Relaxed structures: Co4Ni3

Films of Co4Ni3 with (110) faces were cut to different thicknesses. Each has the bulk's composition, and bare surfaces. Indices refer to the conventional cell of the ordered crystal (Immm). On the cubic axes of the simpler crystal in which Co and Ni aren't told apart, (110) is of the type {111}. The in-plane lattice was held at the bulk's, and all atoms relaxed.

The (110) surface of Co4Ni3 (Immm), 4.0 Å film, spin-polarized, relaxed in PBEsol:
14
Lattice="4.274 0 0 -2.137 8.5189 0 0 0 14.9985" pbc="T T F"
Ni 1.354 0 6.533
Ni 1.361 2.43 6.522
Ni -0.776 6.089 6.522
Co 3.521 1.22 6.552
Co -0.771 3.655 6.558
Co 1.366 4.864 6.558
Co 1.384 7.298 6.552
Co 0.62 1.22 8.447
Co 0.638 3.655 8.44
Co 2.775 4.864 8.44
Co -1.517 7.298 8.447
Ni 2.787 0 8.466
Ni 2.78 2.43 8.476
Ni 0.643 6.089 8.476

The (110) surface of Co4Ni3 (Immm), 4.0 Å film, spin-polarized, relaxed in r2SCAN:
14
Lattice="4.3367 0 0 -2.1684 8.5474 0 0 0 14.9985" pbc="T T F"
Ni 1.405 0 6.525
Ni 1.399 2.432 6.522
Ni -0.769 6.115 6.522
Co 3.573 1.224 6.559
Co -0.78 3.661 6.563
Co 1.389 4.887 6.563
Co 1.405 7.324 6.559
Co 0.629 1.224 8.44
Co 0.645 3.661 8.436
Co 2.813 4.887 8.436
Co -1.54 7.324 8.44
Ni 2.797 0 8.473
Ni 2.803 2.432 8.476
Ni 0.634 6.115 8.476

The (110) surface of Co4Ni3 (Immm), 6.0 Å film, spin-polarized, relaxed in PBEsol:
21
Lattice="4.274 0 0 -2.137 8.5189 0 0 0 16.997" pbc="T T F"
Ni 1.361 0 6.535
Co 3.521 1.224 6.534
Ni 1.37 2.425 6.529
Co -0.763 3.659 6.548
Co 1.374 4.86 6.548
Ni -0.767 6.094 6.529
Co 1.384 7.295 6.534
Ni 2.761 0 8.498
Co 0.624 1.22 8.498
Ni 2.761 2.428 8.498
Co 0.624 3.662 8.498
Co 2.761 4.857 8.498
Ni 0.624 6.091 8.498
Co -1.513 7.299 8.498
Co 2.01 3.659 10.449
Co -0.127 4.86 10.449
Ni 4.16 0 10.462
Co 2 1.224 10.463
Ni -0.123 2.425 10.468
Ni 2.014 6.094 10.468
Co -0.137 7.295 10.463

The (110) surface of Co4Ni3 (Immm), 6.0 Å film, spin-polarized, relaxed in r2SCAN:
21
Lattice="4.3367 0 0 -2.1684 8.5474 0 0 0 16.997" pbc="T T F"
Ni 1.423 0 6.516
Co 3.601 1.23 6.531
Ni 1.424 2.436 6.523
Co -0.751 3.66 6.54
Co 1.417 4.887 6.54
Ni -0.744 6.112 6.523
Co 1.432 7.318 6.531
Ni 2.801 0 8.498
Co 0.633 1.222 8.498
Ni 2.801 2.417 8.498
Co 0.633 3.665 8.498
Co 2.801 4.882 8.498
Ni 0.633 6.13 8.498
Co -1.536 7.325 8.498
Ni 4.179 0 10.481
Co 2.001 1.23 10.466
Ni -0.159 2.436 10.474
Co 2.016 3.66 10.457
Co -0.152 4.887 10.457
Ni 2.01 6.112 10.474
Co -0.167 7.318 10.466

The (110) surface of Co4Ni3 (Immm), 8.0 Å film, spin-polarized, relaxed in PBEsol:
28
Lattice="4.274 0 0 -2.137 8.5189 0 0 0 18.9955" pbc="T T F"
Ni 1.356 0 6.525
Co 3.516 1.226 6.538
Ni 1.366 2.426 6.521
Co -0.766 3.66 6.546
Co 1.371 4.859 6.546
Ni -0.771 6.093 6.521
Co 1.379 7.293 6.538
Ni 2.752 0 8.511
Co 0.613 1.223 8.459
Ni 2.757 2.423 8.506
Co 0.621 3.665 8.477
Co 2.758 4.854 8.477
Ni 0.62 6.096 8.506
Co -1.524 7.296 8.459
Ni 4.149 0 10.484
Co 2.014 1.223 10.537
Ni -0.13 2.423 10.49
Co 2.006 3.665 10.519
Co -0.131 4.854 10.519
Ni 2.007 6.096 10.49
Co -0.123 7.296 10.537
Co -0.88 3.66 12.449
Co 1.257 4.859 12.449
Ni 1.272 0 12.47
Co 3.385 1.226 12.458
Ni 1.262 2.426 12.474
Ni -0.875 6.093 12.474
Co 1.248 7.293 12.458

The (110) surface of Co4Ni3 (Immm), 8.0 Å film, spin-polarized, relaxed in r2SCAN:
28
Lattice="4.3367 0 0 -2.1684 8.5474 0 0 0 18.9955" pbc="T T F"
Ni 1.444 0 6.503
Co 3.616 1.226 6.534
Ni 1.447 2.433 6.51
Co -0.726 3.662 6.534
Co 1.443 4.886 6.534
Ni -0.722 6.114 6.51
Co 1.447 7.322 6.534
Ni 2.819 0 8.499
Co 0.66 1.222 8.462
Ni 2.826 2.428 8.503
Co 0.673 3.665 8.457
Co 2.841 4.883 8.457
Ni 0.657 6.119 8.503
Co -1.509 7.326 8.462
Ni 4.184 0 10.497
Co 2.006 1.222 10.534
Ni -0.16 2.428 10.492
Co 1.993 3.665 10.538
Co -0.175 4.883 10.538
Ni 2.009 6.119 10.492
Co -0.162 7.326 10.534
Ni 1.222 0 12.492
Co 3.387 1.226 12.462
Ni 1.219 2.433 12.485
Co 3.392 3.662 12.462
Co 1.223 4.886 12.462
Ni -0.949 6.114 12.485
Co 1.219 7.322 12.462

The (110) surface of Co4Ni3 (Immm), 10.0 Å film, spin-polarized, relaxed in PBEsol:
35
Lattice="4.274 0 0 -2.137 8.5189 0 0 0 20.994" pbc="T T F"
Ni 1.357 0 6.529
Co 3.519 1.226 6.538
Ni 1.365 2.426 6.522
Co -0.767 3.662 6.546
Co 1.37 4.857 6.546
Ni -0.772 6.093 6.522
Co 1.382 7.293 6.538
Ni 2.764 0 8.506
Co 0.621 1.222 8.473
Ni 2.764 2.426 8.503
Co 0.627 3.665 8.482
Co 2.764 4.854 8.482
Ni 0.627 6.093 8.503
Co -1.516 7.297 8.473
Ni 4.141 0 10.497
Co 2.004 1.224 10.497
Ni -0.133 2.421 10.497
Co 2.004 3.663 10.497
Co -0.133 4.856 10.497
Ni 2.004 6.098 10.497
Co -0.133 7.295 10.497
Ni 1.244 0 12.488
Co 3.387 1.222 12.521
Ni 1.244 2.426 12.491
Co -0.894 3.665 12.512
Co 1.243 4.854 12.512
Ni -0.893 6.093 12.491
Co 1.25 7.297 12.521
Co 0.5 3.662 14.448
Co 2.637 4.857 14.448
Ni 2.651 0 14.465
Co 0.488 1.226 14.456
Ni 2.642 2.426 14.472
Ni 0.505 6.093 14.472
Co -1.649 7.293 14.456

The (110) surface of Co4Ni3 (Immm), 10.0 Å film, spin-polarized, relaxed in r2SCAN:
35
Lattice="4.3367 0 0 -2.1684 8.5474 0 0 0 20.994" pbc="T T F"
Ni 1.468 0 6.494
Co 3.644 1.225 6.524
Ni 1.47 2.432 6.505
Co -0.703 3.664 6.529
Co 1.466 4.884 6.529
Ni -0.699 6.115 6.505
Co 1.476 7.322 6.524
Ni 2.844 0 8.483
Co 0.678 1.219 8.462
Ni 2.853 2.428 8.491
Co 0.698 3.665 8.462
Co 2.867 4.882 8.462
Ni 0.685 6.119 8.491
Co -1.491 7.328 8.462
Ni 4.202 0 10.497
Co 2.033 1.225 10.497
Ni -0.135 2.432 10.497
Co 2.033 3.654 10.497
Co -0.135 4.893 10.497
Ni 2.033 6.115 10.497
Co -0.135 7.322 10.497
Ni 1.223 0 12.511
Co 3.389 1.219 12.532
Ni 1.213 2.428 12.503
Co 3.368 3.665 12.532
Co 1.2 4.882 12.532
Ni -0.955 6.119 12.503
Co 1.22 7.328 12.532
Ni 2.599 0 14.5
Co 0.422 1.225 14.47
Ni 2.597 2.432 14.489
Co 0.432 3.664 14.465
Co 2.601 4.884 14.465
Ni 0.428 6.115 14.489
Co -1.746 7.322 14.47
